Relaxed structures: SrMoO3

Shear strain was applied to SrMoO3 between [100] and [001]. The strain is the decrease of the right angle between them, in hundredths of a radian. Only the atoms relaxed in the strained cells.

SrMoO3 (Imma), relaxed in r2SCAN:
{"group": "Imma", "cell": {"a": 5.615, "b": 7.94, "c": 5.617}, "sites": [["Mo", "4a", 0, 0, 0], ["O", "4e", 0, 0.25, 0.01], ["O", "8g", 0.25, 0.005, 0.75], ["Sr", "4e", 0, 0.25, 0.5]]}

SrMoO3 (Imma), +2.25% shear strain between [100] and [001], relaxed in r2SCAN:
{"group": "C2/m", "cell": {"a": 7.853, "b": 7.94, "c": 5.615, "beta": 134.34}, "sites": [["Mo", "4e", 0.25, 0.25, 0], ["O", "4g", 0, 0.2338, 0], ["O", "4h", 0, 0.2504, 0.5], ["O", "4i", 0.2341, 0.5, 0.0007], ["Sr", "4i", 0.2499, 0, 0.4998]]}

SrMoO3 (Imma), +2.25% shear strain between [100] and [001], relaxed in PBEsol:
{"group": "C2/m", "cell": {"a": 7.812, "b": 7.899, "c": 5.586, "beta": 134.34}, "sites": [["Mo", "4e", 0.25, 0.25, 0], ["O", "4g", 0, 0.2326, 0], ["O", "4h", 0, 0.2505, 0.5], ["O", "4i", 0.233, 0.5, 0.001], ["Sr", "4i", 0.2499, 0, 0.4998]]}

SrMoO3 (Imma), +4.5% shear strain between [100] and [001], relaxed in r2SCAN:
{"group": "C2/m", "cell": {"a": 7.764, "b": 7.94, "c": 5.616, "beta": 133.7}, "sites": [["Mo", "4e", 0.25, 0.25, 0], ["O", "4g", 0, 0.2266, 0], ["O", "4h", 0, 0.2501, 0.5], ["O", "4i", 0.2264, 0.5, 0], ["Sr", "4i", 0.2498, 0, 0.4995]]}

SrMoO3 (Imma), +4.5% shear strain between [100] and [001], relaxed in PBEsol:
{"group": "C2/m", "cell": {"a": 7.723, "b": 7.899, "c": 5.587, "beta": 133.7}, "sites": [["Mo", "4e", 0.25, 0.25, 0], ["O", "4g", 0, 0.2256, 0], ["O", "4h", 0, 0.2499, 0.5], ["O", "4i", 0.2253, 0.5, 0.9998], ["Sr", "4i", 0.2497, 0, 0.4994]]}

SrMoO3 (Imma), +4.5% shear strain between [100] and [001], relaxed in HSE06:
{"group": "C2/m", "cell": {"a": 7.725, "b": 7.902, "c": 5.589, "beta": 133.71}, "sites": [["Mo", "4e", 0.25, 0.25, 0], ["O", "4g", 0, 0.235, 0], ["O", "4h", 0, 0.2499, 0.5], ["O", "4i", 0.2343, 0.5, 0.9998], ["Sr", "4i", 0.2499, 0, 0.4998]]}

SrMoO3 (Imma), +6.75% shear strain between [100] and [001], relaxed in r2SCAN:
{"group": "C2/m", "cell": {"a": 7.674, "b": 7.94, "c": 5.618, "beta": 133.05}, "sites": [["Mo", "4e", 0.25, 0.25, 0], ["O", "4g", 0, 0.221, 0], ["O", "4h", 0, 0.2501, 0.5], ["O", "4i", 0.2207, 0.5, 0.0001], ["Sr", "4i", 0.2497, 0, 0.4993]]}

SrMoO3 (Imma), +6.75% shear strain between [100] and [001], relaxed in PBEsol:
{"group": "C2/m", "cell": {"a": 7.634, "b": 7.899, "c": 5.589, "beta": 133.05}, "sites": [["Mo", "4e", 0.25, 0.25, 0], ["O", "4g", 0, 0.2196, 0], ["O", "4h", 0, 0.25, 0.5], ["O", "4i", 0.2195, 0.5, 0.0001], ["Sr", "4i", 0.2497, 0, 0.4993]]}

SrMoO3 (Imma), +6.75% shear strain between [100] and [001], relaxed in HSE06:
{"group": "C2/m", "cell": {"a": 7.636, "b": 7.902, "c": 5.591, "beta": 133.06}, "sites": [["Mo", "4e", 0.25, 0.25, 0], ["O", "4g", 0, 0.2279, 0], ["O", "4h", 0, 0.2501, 0.5], ["O", "4i", 0.2276, 0.5, 0.0002], ["Sr", "4i", 0.2497, 0, 0.4995]]}
